Trigonal Mg3SnSeTe3 from first principles

This crystal was derived from Pb3SnSeTe3 (R3m; itself made from PbTe by substitution) by replacing Pb by Mg.

Structure relaxed by PBEsol in a DFT program. Also run on that structure: the hybrid HSE06. Relaxed separately: the machine-learned potential MACE-MPA-0 and r2SCAN.

Computing times, on virtual CPUs of a shared AMD EPYC server
Method | k-points | One run
PBEsol | 11×11×11 | 3.3 min on 1 CPU
r2SCAN | 11×11×11 | 92 s on 2 CPUs
HISS | 6×6×6 | 58 s on 8 CPUs
HSE06 | 6×6×6 | 2 min on 8 CPUs
MACE-MPA-0 | n/a | under 1 s on 1 CPU
One run is the wall time to compute the 8-atom cell from scratch, at fixed geometry with those k-points, plus any analysis of its bands, orbitals and charges, which differs between methods.

Spin-orbit coupling is left out of the properties listed below, though the crystal holds Te.

Property | Method and value
Band gap (eV) | PBEsol gives 0.18, HSE06 gives 0.61, r2SCAN gives 0.55
Formation energy (eV/atom) | PBEsol gives −0.749, MACE-MPA-0 gives −0.743, r2SCAN gives −0.858
Volume per atom (Å³) | PBEsol gives 25.90, MACE-MPA-0 gives 26.99, r2SCAN gives 26.56
Bulk modulus (GPa) | MACE-MPA-0 gives 42
Harmonic-mean electron mass (m_e) | r2SCAN gives 0.238
Harmonic-mean hole mass (m_e) | r2SCAN gives 0.45

At 0 K, MACE-MPA-0 finds no imaginary vibration in a supercell of 32 atoms.

The crystal is trigonal (R3m). Its primitive cell in extended XYZ format, in Å:
8
Lattice="-4.1833 0 0 2.0916 -3.6228 0 2.0916 1.2076 13.6697" pbc="T T T"
Se 0 -2.415 3.178
Sn 0 0 4.964
Te 0 0 0.037
Te 0 0 10.297
Te 2.092 -1.208 6.924
Mg 2.092 -1.208 12.037
Mg 0 -2.415 8.629
Mg -2.092 -1.208 1.777

Sn has 3 Se at 3.00 and 3 Te at 3.11 Å.